CrRh4 (I4/m)

The starting structure is a calculated one from the Alexandria database (agm003193498).

How was it computed?
VASP relaxed the cell in r2SCAN, with PBE PAW potentials (Cr, Rh_pv), a 450 eV cutoff, Gaussian smearing of 0.1 eV. That geometry also served for PBEsol+SOC (VASP). A copy was also relaxed with PBEsol (VASP) and the machine-learned potential MACE-MPA-0.

Computing times, on virtual CPUs of a shared Intel Xeon server
Method | k-points | One run
r2SCAN (VASP) | 11×11×11 | not given
r2SCAN (GPAW) | 11×11×11 | 11 min on 8 CPUs
PBEsol (VASP) | 11×11×11 | not given
PBEsol+SOC (VASP) | 11×11×11 | not given
MS-B86bl (VASP) | 11×11×11 | not given
rSCAN (VASP) | 11×11×11 | not given
MACE-MPA-0 | n/a | under 1 s on 1 CPU
PBEsol+DMFT (w2dynamics) | 12×12×12 | not given
One run is the wall time to compute the 5-atom cell from scratch, at fixed geometry with those k-points, plus any analysis of its bands, orbitals and charges, which differs between methods. DMFT's k-points and times are for primitive cells, which can have fewer atoms, and one run covers its bands and all the iterations of its loop.

r2SCAN tends to overstate a metal's moments. The density of states is a broadened average over interpolated bands, and can be 20% or more from the value at the Fermi level itself. The spins were started parallel, and another order may lie lower.

Where are the atoms?
The crystal is tetragonal (I4/m). Its primitive cell in POSCAR format:
CrRh4
1.0
-2.9972 2.9972 -1.9055
2.9972 -2.9972 -1.9055
-2.9972 -2.9972 1.9055
Cr Rh
1 4
Direct
0 0 0
0.2003 0.3983 0.5985
0.7997 0.6017 0.4015
0.6017 0.2003 0.802
0.3983 0.7997 0.198

What does the calculation predict?
Formation energy (eV/atom): r2SCAN gives −0.087, PBEsol gives −0.058, MACE-MPA-0 gives −0.060
Spin moment per atom (μB): r2SCAN gives 0.35, PBEsol gives 0.26, PBEsol+SOC gives 0.31
Volume per atom (Å³): r2SCAN gives 13.69, PBEsol gives 13.17, MACE-MPA-0 gives 13.83
Bulk modulus (GPa): MACE-MPA-0 gives 259
Density of states at E_F (states/eV per atom): r2SCAN gives 0.96, PBEsol gives 1.11, PBEsol+SOC gives 1.12

It has no band gap in r2SCAN, and the states at the Fermi level are mainly Rh d. Dynamical mean-field theory (PBEsol+DMFT in w2dynamics; U = 4.5 eV and J = 0.7 eV on Cr d; U = 4.5 eV and J = 0.67 eV on Rh d) describes the paramagnet at 600 K. Such results depend on U and J. The paramagnet is a metal whose quasiparticles are damped, so its mass enhancement is rough. It has a mass enhancement of 2.2 and unscreened d moments of up to 1.9 μB.

What is known of its stability?
At 0 K, MACE-MPA-0 finds no imaginary vibration in a supercell of 40 atoms.